Relaxed structures from a DFT study of P on Ga's site in GaN (P63mc)

They can include metastable forms, forms that only their symmetry keeps from distorting, and reference structures, such as a clean host or a free molecule. Many lattices were held, and may come from another functional.

A supercell with the defect (35 Ga, 36 N and 1 P atoms, charge +2), relaxed in r2SCAN:
72
Lattice="9.567 0 0 4.7835 8.2853 0 0 0 10.3854" pbc="T T T"
Ga 3.202 1.88 0.019
Ga 6.37 1.88 0.019
Ga 4.786 4.605 0.006
Ga 7.938 4.596 0.019
Ga 11.201 4.596 0.019
Ga 6.354 7.339 0.019
Ga 12.785 7.339 0.019
Ga 9.57 7.367 0.02
N 9.564 1.838 1.696
N 3.188 1.843 1.951
N 6.374 1.843 1.951
N 4.781 4.6 1.959
N 7.965 4.599 1.951
N 11.163 4.599 1.951
N 6.373 7.359 1.952
N 9.564 7.362 1.966
N 12.756 7.358 1.952
Ga 1.621 0.902 2.565
Ga 4.781 0.914 2.611
Ga 7.941 0.901 2.565
Ga 3.192 3.684 2.616
Ga 6.369 3.683 2.616
Ga 9.564 3.713 2.566
Ga 4.781 6.435 2.616
Ga 7.974 6.444 2.611
Ga 11.155 6.444 2.611
N 1.587 0.929 4.509
N 7.985 0.929 4.509
N 9.57 3.673 4.509
N 4.786 0.926 4.562
N 3.19 3.683 4.564
N 6.383 3.683 4.564
N 4.786 6.449 4.564
N 7.973 6.445 4.562
N 11.167 6.445 4.562
Ga 3.187 1.842 5.19
Ga 6.385 1.843 5.19
Ga 9.57 1.844 5.155
Ga 4.786 4.606 5.195
Ga 7.978 4.602 5.19
Ga 11.161 4.602 5.19
Ga 6.379 7.372 5.19
Ga 9.57 7.367 5.196
Ga 12.76 7.372 5.19
N 9.564 1.839 7.108
N 4.781 4.601 7.149
N 3.173 1.831 7.168
N 6.389 1.831 7.167
N 7.984 4.593 7.168
N 11.145 4.593 7.168
N 6.376 7.378 7.167
N 9.564 7.362 7.152
N 12.753 7.378 7.167
Ga 1.566 0.933 7.756
Ga 4.781 0.912 7.78
Ga 7.995 0.933 7.756
Ga 3.189 3.682 7.776
Ga 6.372 3.682 7.776
Ga 9.564 3.651 7.756
Ga 4.781 6.438 7.776
Ga 7.976 6.445 7.78
Ga 11.153 6.445 7.78
N 4.786 0.923 9.748
N 3.194 3.686 9.736
N 6.379 3.685 9.736
N 4.786 6.444 9.736
N 7.975 6.446 9.748
N 11.165 6.446 9.748
N 1.391 1.042 9.82
N 8.182 1.042 9.82
N 9.57 3.446 9.82
P 9.57 1.843 10.384

A supercell with the defect (95 Ga, 96 N and 1 P atoms, charge +2), relaxed in r2SCAN:
192
Lattice="12.756 0 0 6.378 11.047 0 0 0 15.5782" pbc="T T T"
Ga 6.379 1.844 -0.001
P 12.756 1.841 -0.001
Ga 3.195 1.878 0.019
Ga 9.562 1.878 0.019
Ga 4.795 4.609 0.001
Ga 7.962 4.61 0.001
Ga 11.128 4.591 0.019
Ga 14.385 4.591 0.019
Ga 6.378 7.352 0.001
Ga 9.565 7.364 -0.001
Ga 12.757 7.366 0.008
Ga 15.948 7.364 -0.001
Ga 7.945 10.104 0.019
Ga 11.163 10.127 0.008
Ga 14.351 10.127 0.007
Ga 17.569 10.104 0.019
N 12.756 1.841 1.696
N 6.378 1.84 1.95
N 15.945 7.364 1.95
N 3.186 1.844 1.952
N 9.569 1.845 1.952
N 4.783 4.602 1.953
N 7.972 4.602 1.953
N 11.159 4.598 1.951
N 14.352 4.598 1.952
N 6.378 7.363 1.953
N 9.566 7.364 1.95
N 12.756 7.363 1.957
N 7.967 10.126 1.951
N 11.161 10.126 1.957
N 14.351 10.126 1.957
N 17.544 10.126 1.952
Ga 1.621 0.904 2.573
Ga 4.792 0.915 2.603
Ga 7.963 0.915 2.603
Ga 11.133 0.904 2.574
Ga 3.2 3.688 2.611
Ga 6.377 3.682 2.603
Ga 9.555 3.688 2.611
Ga 12.755 3.714 2.573
Ga 4.784 6.443 2.603
Ga 7.972 6.443 2.603
Ga 11.161 6.454 2.603
Ga 14.351 6.454 2.603
Ga 6.378 9.192 2.611
Ga 9.575 9.2 2.603
Ga 12.756 9.205 2.605
Ga 15.936 9.2 2.603
N 1.58 0.93 4.511
N 11.178 0.93 4.511
N 12.757 3.665 4.511
N 4.782 0.921 4.55
N 7.976 0.921 4.55
N 3.191 3.683 4.552
N 6.379 3.682 4.553
N 9.567 3.683 4.552
N 4.784 6.444 4.553
N 7.974 6.445 4.553
N 11.163 6.442 4.551
N 14.351 6.442 4.551
N 6.379 9.205 4.552
N 9.566 9.208 4.551
N 12.757 9.206 4.556
N 15.948 9.208 4.551
Ga 3.189 1.843 5.188
Ga 6.379 1.842 5.199
Ga 9.569 1.843 5.188
Ga 12.757 1.842 5.196
Ga 4.787 4.605 5.2
Ga 7.971 4.605 5.2
Ga 11.162 4.602 5.188
Ga 14.352 4.602 5.188
Ga 6.379 7.362 5.201
Ga 9.567 7.365 5.199
Ga 12.757 7.365 5.199
Ga 15.947 7.365 5.199
Ga 7.972 10.127 5.188
Ga 11.163 10.127 5.199
Ga 14.352 10.127 5.199
Ga 17.542 10.127 5.188
N 3.185 1.839 7.141
N 9.57 1.839 7.141
N 12.755 1.841 7.144
N 11.164 4.6 7.142
N 14.347 4.6 7.141
N 7.971 10.129 7.142
N 17.539 10.129 7.142
N 6.377 1.839 7.152
N 4.781 4.601 7.154
N 7.974 4.601 7.154
N 6.377 7.366 7.154
N 9.567 7.365 7.152
N 12.755 7.363 7.153
N 15.943 7.365 7.152
N 11.16 10.126 7.153
N 14.351 10.127 7.153
Ga 1.597 0.918 7.785
Ga 4.782 0.92 7.79
Ga 7.973 0.92 7.79
Ga 11.158 0.918 7.785
Ga 3.186 3.68 7.788
Ga 6.377 3.681 7.791
Ga 9.569 3.68 7.788
Ga 12.755 3.686 7.785
Ga 4.782 6.444 7.791
Ga 7.973 6.444 7.791
Ga 11.161 6.443 7.79
Ga 14.35 6.443 7.79
Ga 6.377 9.208 7.788
Ga 9.566 9.206 7.79
Ga 12.756 9.205 7.789
Ga 15.945 9.206 7.79
N 1.598 0.919 9.745
N 11.159 0.92 9.745
N 6.378 3.682 9.749
N 12.756 3.686 9.745
N 4.783 6.445 9.749
N 7.974 6.445 9.749
N 12.757 9.207 9.748
N 4.781 0.924 9.752
N 7.976 0.924 9.752
N 3.185 3.681 9.753
N 9.572 3.681 9.753
N 11.162 6.441 9.752
N 14.351 6.441 9.752
N 6.379 9.211 9.753
N 9.564 9.208 9.752
N 15.949 9.208 9.752
Ga 12.757 1.842 10.344
Ga 3.189 1.841 10.385
Ga 6.379 1.842 10.384
Ga 9.568 1.841 10.385
Ga 4.785 4.604 10.379
Ga 7.972 4.605 10.379
Ga 11.163 4.604 10.385
Ga 14.35 4.604 10.385
Ga 6.378 7.364 10.379
Ga 9.567 7.365 10.383
Ga 12.757 7.367 10.381
Ga 15.946 7.365 10.384
Ga 7.974 10.128 10.385
Ga 11.163 10.127 10.381
Ga 14.35 10.127 10.381
Ga 17.54 10.128 10.385
N 6.377 1.838 12.349
N 12.755 1.84 12.31
N 4.781 4.602 12.34
N 7.972 4.602 12.34
N 6.377 7.365 12.34
N 9.568 7.365 12.349
N 12.755 7.364 12.344
N 15.941 7.366 12.349
N 11.16 10.126 12.344
N 14.35 10.126 12.343
N 3.173 1.836 12.367
N 9.581 1.836 12.367
N 11.172 4.593 12.367
N 14.338 4.592 12.367
N 7.969 10.141 12.367
N 17.542 10.141 12.367
Ga 1.569 0.934 12.945
Ga 11.185 0.934 12.946
Ga 12.755 3.653 12.945
Ga 4.783 0.915 12.976
Ga 7.972 0.915 12.976
Ga 3.195 3.686 12.973
Ga 6.377 3.682 12.974
Ga 9.558 3.687 12.973
Ga 4.782 6.443 12.975
Ga 7.971 6.444 12.975
Ga 11.165 6.446 12.976
Ga 14.345 6.446 12.976
Ga 6.377 9.196 12.974
Ga 9.57 9.208 12.976
Ga 12.755 9.206 12.976
Ga 15.94 9.208 12.976
N 4.751 0.923 14.94
N 8.006 0.923 14.94
N 3.19 3.683 14.932
N 6.378 3.68 14.934
N 9.567 3.684 14.932
N 4.781 6.446 14.934
N 7.976 6.446 14.934
N 11.177 6.416 14.94
N 14.336 6.416 14.94
N 6.379 9.205 14.933
N 9.55 9.234 14.94
N 12.757 9.207 14.938
N 15.964 9.234 14.94
N 1.383 1.044 15.015
N 11.373 1.043 15.015
N 12.757 3.438 15.015

A supercell with the defect (35 Ga, 36 N and 1 P atoms, charge +2), relaxed in HSE06 with r2SCAN's correction to the forces for the k-mesh:
72
Lattice="9.5511 0 0 4.7755 8.2715 0 0 0 10.3603" pbc="T T T"
Ga 3.198 1.879 0.019
Ga 6.358 1.879 0.019
Ga 4.778 4.597 0.005
Ga 7.922 4.588 0.019
Ga 11.184 4.588 0.019
Ga 6.342 7.326 0.019
Ga 12.765 7.325 0.019
Ga 9.553 7.355 0.019
N 9.548 1.835 1.693
N 3.183 1.84 1.947
N 6.363 1.84 1.947
N 7.952 4.592 1.947
N 11.145 4.592 1.947
N 6.362 7.347 1.947
N 12.735 7.346 1.947
N 4.773 4.593 1.954
N 9.548 7.35 1.962
Ga 1.62 0.899 2.558
Ga 4.773 0.912 2.604
Ga 7.926 0.899 2.558
Ga 3.188 3.678 2.609
Ga 6.359 3.677 2.609
Ga 9.549 3.709 2.558
Ga 4.773 6.424 2.609
Ga 7.961 6.433 2.604
Ga 11.136 6.434 2.604
N 1.585 0.927 4.498
N 7.972 0.927 4.498
N 9.554 3.667 4.498
N 4.778 0.924 4.551
N 3.184 3.677 4.553
N 6.372 3.677 4.553
N 4.778 6.438 4.553
N 7.96 6.434 4.551
N 11.148 6.434 4.551
Ga 9.554 1.84 5.14
Ga 3.182 1.839 5.176
Ga 6.374 1.839 5.176
Ga 4.778 4.597 5.182
Ga 7.965 4.594 5.176
Ga 11.142 4.594 5.176
Ga 6.369 7.359 5.176
Ga 9.554 7.355 5.183
Ga 12.739 7.359 5.176
N 9.548 1.836 7.091
N 4.773 4.593 7.133
N 9.549 7.35 7.137
N 3.167 1.827 7.152
N 6.378 1.827 7.152
N 7.971 4.585 7.152
N 11.126 4.585 7.152
N 6.365 7.366 7.152
N 12.732 7.366 7.152
Ga 1.563 0.932 7.734
Ga 7.983 0.932 7.734
Ga 9.548 3.644 7.735
Ga 4.773 0.91 7.761
Ga 3.184 3.676 7.757
Ga 6.362 3.676 7.757
Ga 4.773 6.428 7.757
Ga 7.963 6.435 7.761
Ga 11.135 6.435 7.761
N 4.778 0.923 9.726
N 3.188 3.68 9.714
N 6.368 3.679 9.714
N 4.778 6.433 9.714
N 7.961 6.435 9.726
N 11.147 6.435 9.726
N 1.387 1.041 9.799
N 8.17 1.041 9.798
N 9.554 3.439 9.798
P 9.554 1.84 10.359

A supercell with the defect (35 Ga, 36 N and 1 P atoms, charge +2), relaxed in PBEsol with r2SCAN's correction to the forces for the k-mesh:
72
Lattice="9.5416 0 0 4.7708 8.2633 0 0 0 10.3637" pbc="T T T"
Ga 3.195 1.875 0.019
Ga 6.352 1.875 0.019
Ga 4.773 4.593 0.007
Ga 7.916 4.586 0.019
Ga 11.172 4.586 0.019
Ga 6.339 7.319 0.019
Ga 9.545 7.348 0.02
Ga 12.75 7.319 0.019
N 9.539 1.833 1.702
N 3.18 1.838 1.947
N 6.356 1.838 1.947
N 7.943 4.587 1.947
N 11.133 4.587 1.947
N 6.355 7.338 1.947
N 12.722 7.338 1.947
N 4.768 4.588 1.954
N 9.539 7.342 1.961
Ga 1.617 0.899 2.562
Ga 4.768 0.911 2.606
Ga 7.919 0.898 2.562
Ga 3.184 3.674 2.611
Ga 6.352 3.673 2.611
Ga 9.539 3.704 2.562
Ga 4.768 6.417 2.611
Ga 7.953 6.427 2.606
Ga 11.125 6.427 2.606
N 1.584 0.926 4.501
N 7.964 0.926 4.501
N 9.545 3.664 4.501
N 4.774 0.924 4.552
N 3.182 3.674 4.553
N 6.367 3.674 4.554
N 4.774 6.432 4.553
N 7.952 6.428 4.552
N 11.138 6.428 4.552
Ga 9.544 1.839 5.146
Ga 3.179 1.838 5.179
Ga 6.369 1.838 5.179
Ga 4.774 4.593 5.184
Ga 7.958 4.59 5.179
Ga 11.131 4.59 5.179
Ga 9.545 7.348 5.185
Ga 6.363 7.352 5.179
Ga 12.726 7.352 5.179
N 9.539 1.833 7.095
N 4.768 4.588 7.133
N 9.539 7.342 7.136
N 3.165 1.825 7.152
N 6.371 1.826 7.152
N 7.962 4.581 7.152
N 11.116 4.581 7.152
N 6.359 7.357 7.152
N 12.719 7.357 7.152
Ga 1.563 0.93 7.74
Ga 7.972 0.93 7.74
Ga 9.539 3.642 7.74
Ga 4.768 0.909 7.764
Ga 3.181 3.672 7.76
Ga 6.355 3.672 7.76
Ga 4.768 6.421 7.76
Ga 7.954 6.428 7.764
Ga 11.123 6.428 7.764
N 4.774 0.921 9.727
N 3.185 3.676 9.714
N 6.362 3.676 9.714
N 4.774 6.427 9.714
N 7.955 6.43 9.726
N 11.135 6.43 9.727
N 1.395 1.035 9.797
N 8.153 1.035 9.797
N 9.544 3.446 9.797
P 9.545 1.839 10.362
